Relaxed structures: YHfPt4Ga2

Films of YHfPt4Ga2 with (11-20) faces were cut to different thicknesses. Each has the bulk's composition, and bare surfaces. The in-plane lattice was held at the bulk's, and all atoms relaxed.

YHfPt4Ga2 (P-6m2), relaxed in PBEsol:
{"group": "P-6m2", "cell": {"a": 4.291, "c": 8.802}, "sites": [["Ga", "2i", "2/3", "1/3", 0.2497], ["Hf", "1d", "1/3", "2/3", 0.5], ["Pt", "2g", 0, 0, 0.3456], ["Pt", "2h", "1/3", "2/3", 0.1752], ["Y", "1a", 0, 0, 0]]}

The (11-20) surface of YHfPt4Ga2 (P-6m2), 4.3 Å film, relaxed in r2SCAN:
16
Lattice="8.9098 0 0 0 7.4543 0 0 0 15.1463" pbc="T T F"
Pt 1.493 1.241 6.505
Pt 7.416 1.241 6.505
Y 0 3.722 6.547
Pt 3.076 3.675 6.521
Pt 5.834 3.675 6.521
Ga 2.226 6.217 6.531
Ga 6.684 6.217 6.531
Hf 4.455 1.344 6.831
Hf 4.455 5.071 8.316
Ga 2.226 2.489 8.615
Ga 6.684 2.489 8.615
Pt 1.493 4.968 8.641
Pt 7.416 4.968 8.641
Y 0 7.449 8.599
Pt 3.076 7.402 8.626
Pt 5.834 7.402 8.626

The (11-20) surface of YHfPt4Ga2 (P-6m2), 4.3 Å film, relaxed in PBEsol:
16
Lattice="8.8015 0 0 0 7.4324 0 0 0 15.1463" pbc="T T F"
Pt 1.473 1.243 6.511
Pt 7.329 1.243 6.511
Pt 3.03 3.663 6.517
Pt 5.771 3.663 6.517
Ga 2.205 6.201 6.514
Ga 6.597 6.201 6.514
Y 0 3.712 6.553
Hf 4.401 1.328 6.824
Hf 4.401 5.044 8.322
Ga 2.205 2.485 8.632
Ga 6.597 2.485 8.632
Pt 1.473 4.959 8.636
Pt 7.329 4.959 8.636
Y 0 7.429 8.593
Pt 3.03 7.379 8.629
Pt 5.771 7.379 8.629

The (11-20) surface of YHfPt4Ga2 (P-6m2), 6.4 Å film, relaxed in r2SCAN:
24
Lattice="8.9098 0 0 0 7.4543 0 0 0 17.2925" pbc="T T F"
Y 0 3.639 6.445
Pt 1.662 1.21 6.527
Pt 7.248 1.21 6.527
Ga 2.246 6.195 6.458
Ga 6.663 6.195 6.458
Pt 3.058 3.769 6.631
Pt 5.852 3.769 6.631
Hf 4.455 1.439 6.863
Y 0 0.061 8.646
Ga 2.174 2.501 8.646
Ga 6.736 2.501 8.646
Hf 4.455 4.927 8.646
Pt 1.41 4.993 8.646
Pt 7.5 4.993 8.646
Pt 3.085 7.311 8.646
Pt 5.825 7.311 8.646
Hf 4.455 1.439 10.43
Pt 3.058 3.769 10.661
Pt 5.852 3.769 10.661
Pt 1.662 1.21 10.766
Pt 7.248 1.21 10.766
Y 0 3.639 10.848
Ga 2.246 6.195 10.835
Ga 6.663 6.195 10.835

The (11-20) surface of YHfPt4Ga2 (P-6m2), 6.4 Å film, relaxed in PBEsol:
24
Lattice="8.8015 0 0 0 7.4324 0 0 0 17.2925" pbc="T T F"
Pt 1.592 1.21 6.53
Pt 7.209 1.21 6.53
Y 0 3.652 6.452
Ga 2.225 6.181 6.454
Ga 6.576 6.181 6.454
Pt 3.019 3.744 6.635
Pt 5.782 3.744 6.635
Hf 4.401 1.411 6.847
Y 0 0.049 8.646
Ga 2.128 2.484 8.646
Ga 6.673 2.484 8.646
Hf 4.401 4.921 8.646
Pt 1.405 4.977 8.646
Pt 7.396 4.977 8.646
Pt 3.034 7.315 8.646
Pt 5.768 7.315 8.646
Hf 4.401 1.411 10.445
Pt 3.019 3.744 10.658
Pt 5.782 3.744 10.658
Pt 1.592 1.21 10.763
Pt 7.209 1.21 10.763
Y 0 3.652 10.84
Ga 2.225 6.181 10.839
Ga 6.576 6.181 10.839

The (11-20) surface of YHfPt4Ga2 (P-6m2), 8.6 Å film, relaxed in r2SCAN:
32
Lattice="8.9098 0 0 0 7.4543 0 0 0 19.4388" pbc="T T F"
Pt 1.638 1.205 6.453
Pt 7.272 1.205 6.453
Y 0 3.709 6.458
Ga 2.418 6.229 6.481
Ga 6.492 6.229 6.481
Pt 3.095 3.742 6.654
Pt 5.815 3.742 6.654
Hf 4.455 1.319 6.803
Y 0 0.011 8.499
Ga 2.106 2.458 8.616
Ga 6.803 2.458 8.616
Pt 1.473 4.98 8.645
Hf 4.455 4.997 8.63
Pt 7.437 4.98 8.645
Pt 3.077 7.427 8.742
Pt 5.833 7.427 8.742
Pt 3.077 3.7 10.697
Pt 5.833 3.7 10.697
Pt 1.473 1.253 10.794
Hf 4.455 1.27 10.809
Pt 7.437 1.253 10.794
Ga 2.106 6.186 10.823
Ga 6.803 6.186 10.823
Y 0 3.738 10.94
Hf 4.455 5.046 12.636
Pt 3.095 0.015 12.785
Pt 5.815 0.015 12.785
Ga 2.418 2.502 12.958
Ga 6.492 2.502 12.958
Pt 1.638 4.932 12.986
Pt 7.272 4.932 12.986
Y 0 7.436 12.981

The (11-20) surface of YHfPt4Ga2 (P-6m2), 8.6 Å film, relaxed in PBEsol:
32
Lattice="8.8015 0 0 0 7.4324 0 0 0 19.4388" pbc="T T F"
Pt 1.575 1.205 6.467
Pt 7.226 1.205 6.467
Y 0 3.708 6.461
Ga 2.419 6.22 6.477
Ga 6.383 6.22 6.477
Pt 3.049 3.722 6.658
Pt 5.753 3.722 6.658
Hf 4.401 1.309 6.803
Y 0 0.007 8.518
Ga 2.061 2.447 8.62
Ga 6.741 2.447 8.62
Pt 1.455 4.964 8.639
Hf 4.401 4.98 8.633
Pt 7.346 4.964 8.639
Pt 3.03 7.408 8.745
Pt 5.771 7.408 8.745
Pt 3.03 3.692 10.694
Pt 5.771 3.692 10.694
Pt 1.455 1.248 10.8
Pt 7.346 1.248 10.8
Hf 4.401 1.264 10.806
Ga 2.061 6.163 10.819
Ga 6.741 6.163 10.819
Y 0 3.724 10.921
Hf 4.401 5.025 12.636
Pt 3.049 0.006 12.781
Pt 5.753 0.006 12.781
Ga 2.419 2.504 12.962
Ga 6.383 2.504 12.962
Pt 1.575 4.921 12.972
Pt 7.226 4.921 12.972
Y 0 7.424 12.978

The (11-20) surface of YHfPt4Ga2 (P-6m2), 10.7 Å film, relaxed in r2SCAN:
40
Lattice="8.9098 0 0 0 7.4543 0 0 0 21.585" pbc="T T F"
Pt 1.685 1.212 6.468
Pt 7.225 1.212 6.468
Y 0 3.657 6.469
Ga 2.397 6.222 6.487
Ga 6.513 6.222 6.487
Pt 3.095 3.748 6.649
Pt 5.815 3.748 6.649
Hf 4.455 1.35 6.838
Y 0 0.033 8.523
Ga 2.157 2.48 8.638
Ga 6.753 2.48 8.638
Pt 1.49 4.986 8.615
Pt 7.42 4.986 8.615
Hf 4.455 4.974 8.667
Pt 3.08 7.417 8.751
Pt 5.83 7.417 8.751
Pt 1.525 1.241 10.793
Pt 7.385 1.241 10.793
Hf 4.455 1.305 10.793
Y 0 3.708 10.793
Pt 3.078 3.724 10.793
Pt 5.832 3.724 10.793
Ga 2.079 6.169 10.793
Ga 6.831 6.169 10.793
Pt 3.08 7.417 12.834
Pt 5.83 7.417 12.834
Ga 2.157 2.48 12.947
Ga 6.753 2.48 12.947
Hf 4.455 4.974 12.918
Pt 1.49 4.986 12.97
Pt 7.42 4.986 12.97
Y 0 0.033 13.062
Hf 4.455 1.35 14.747
Pt 3.095 3.748 14.936
Pt 5.815 3.748 14.936
Pt 1.685 1.212 15.117
Pt 7.225 1.212 15.117
Y 0 3.657 15.116
Ga 2.397 6.222 15.098
Ga 6.513 6.222 15.098

The (11-20) surface of YHfPt4Ga2 (P-6m2), 10.7 Å film, relaxed in PBEsol:
40
Lattice="8.8015 0 0 0 7.4324 0 0 0 21.585" pbc="T T F"
Pt 1.625 1.213 6.482
Pt 7.177 1.213 6.482
Y 0 3.659 6.477
Ga 2.397 6.213 6.488
Ga 6.405 6.213 6.488
Pt 3.048 3.731 6.65
Pt 5.754 3.731 6.65
Hf 4.401 1.34 6.838
Y 0 0.031 8.531
Ga 2.118 2.47 8.646
Ga 6.684 2.47 8.646
Pt 1.47 4.97 8.617
Pt 7.332 4.97 8.617
Hf 4.401 4.951 8.671
Pt 3.033 7.398 8.754
Pt 5.768 7.398 8.754
Pt 1.498 1.233 10.793
Pt 7.303 1.233 10.793
Hf 4.401 1.299 10.793
Y 0 3.701 10.793
Pt 3.031 3.712 10.793
Pt 5.771 3.712 10.793
Ga 2.039 6.149 10.793
Ga 6.762 6.149 10.793
Pt 3.033 7.398 12.831
Pt 5.768 7.398 12.831
Ga 2.118 2.47 12.939
Ga 6.684 2.47 12.939
Hf 4.401 4.951 12.914
Pt 1.47 4.97 12.969
Pt 7.332 4.97 12.969
Y 0 0.031 13.054
Hf 4.401 1.34 14.747
Pt 3.048 3.731 14.935
Pt 5.754 3.731 14.935
Pt 1.625 1.213 15.103
Pt 7.177 1.213 15.103
Y 0 3.659 15.108
Ga 2.397 6.213 15.097
Ga 6.405 6.213 15.097
